Relaxed structures: BaS

Hydrostatic pressure was applied to BaS. The atoms and the lattice relaxed at each pressure.

BaS (Fm-3m), at 0.5 GPa, relaxed in PBEsol (VASP):
{"group": "Fm-3m", "cell": {"a": 6.309}, "sites": [["Ba", "4a", 0, 0, 0], ["S", "4b", 0, 0, 0.5]]}

BaS (Fm-3m), at 0.5 GPa, relaxed in LDA (Quantum ESPRESSO):
{"group": "Fm-3m", "cell": {"a": 6.263}, "sites": [["Ba", "4a", 0, 0, 0], ["S", "4b", 0, 0, 0.5]]}

BaS (Fm-3m), at 1 GPa, relaxed in PBEsol (VASP):
{"group": "Fm-3m", "cell": {"a": 6.288}, "sites": [["Ba", "4a", 0, 0, 0], ["S", "4b", 0, 0, 0.5]]}

BaS (Fm-3m), at 1 GPa, relaxed in LDA (Quantum ESPRESSO):
{"group": "Fm-3m", "cell": {"a": 6.244}, "sites": [["Ba", "4a", 0, 0, 0], ["S", "4b", 0, 0, 0.5]]}

BaS (Fm-3m), at 1.5 GPa, relaxed in LDA (Quantum ESPRESSO):
{"group": "Fm-3m", "cell": {"a": 6.226}, "sites": [["Ba", "4a", 0, 0, 0], ["S", "4b", 0, 0, 0.5]]}
